Relaxed structures: CuCo2S4

In CuCo2S4, a fraction x of the Cu atoms was replaced by Ni. Every composition used one cell of 14 atoms with 2 of these sites, and the atoms and the lattice relaxed.

CuCo2S4 (Fd-3m), relaxed in PBEsol (GPAW):
{"group": "Fd-3m", "origin": 2, "cell": {"a": 9.349}, "sites": [["Co", "16d", 0, 0, 0.5], ["Cu", "8a", 0.125, 0.125, 0.125], ["S", "32e", 0.0128, 0.0128, 0.7372]]}

CuCo2S4 (Fd-3m), relaxed in LDA (VASP):
{"group": "Fd-3m", "origin": 2, "cell": {"a": 9.258}, "sites": [["Co", "16d", 0, 0, 0.5], ["Cu", "8a", 0.125, 0.125, 0.125], ["S", "32e", 0.0125, 0.0125, 0.7375]]}

CuNiCo4S8 (F-43m), relaxed in r2SCAN (VASP):
{"group": "F-43m", "cell": {"a": 9.363}, "sites": [["Co", "16e", 0.1253, 0.1253, 0.8747], ["Cu", "4b", 0, 0, 0.5], ["Ni", "4c", 0.25, 0.25, 0.25], ["S", "16e", 0.1158, 0.1158, 0.1158], ["S", "16e", 0.137, 0.137, 0.637]]}

CuNiCo4S8 (F-43m), relaxed in PBEsol (GPAW):
{"group": "F-43m", "cell": {"a": 9.28}, "sites": [["Co", "16e", 0.1248, 0.1248, 0.8752], ["Cu", "4b", 0, 0, 0.5], ["Ni", "4c", 0.25, 0.25, 0.25], ["S", "16e", 0.1158, 0.1158, 0.1158], ["S", "16e", 0.1374, 0.1374, 0.6374]]}

CuNiCo4S8 (F-43m), relaxed in LDA (VASP):
{"group": "F-43m", "cell": {"a": 9.193}, "sites": [["Co", "16e", 0.1247, 0.1247, 0.8753], ["Cu", "4b", 0, 0, 0.5], ["Ni", "4c", 0.25, 0.25, 0.25], ["S", "16e", 0.1158, 0.1158, 0.1158], ["S", "16e", 0.1372, 0.1372, 0.6372]]}

NiCo2S4 (Fd-3m), relaxed in r2SCAN (VASP):
{"group": "Fd-3m", "origin": 2, "cell": {"a": 9.295}, "sites": [["Co", "16d", 0, 0, 0.5], ["Ni", "8a", 0.125, 0.125, 0.125], ["S", "32e", 0.009, 0.009, 0.741]]}

NiCo2S4 (Fd-3m), relaxed in PBEsol (GPAW):
{"group": "Fd-3m", "origin": 2, "cell": {"a": 9.212}, "sites": [["Co", "16d", 0, 0, 0.5], ["Ni", "8a", 0.125, 0.125, 0.125], ["S", "32e", 0.009, 0.009, 0.741]]}

NiCo2S4 (Fd-3m), relaxed in LDA (VASP):
{"group": "Fd-3m", "origin": 2, "cell": {"a": 9.131}, "sites": [["Co", "16d", 0, 0, 0.5], ["Ni", "8a", 0.125, 0.125, 0.125], ["S", "32e", 0.0089, 0.0089, 0.7411]]}
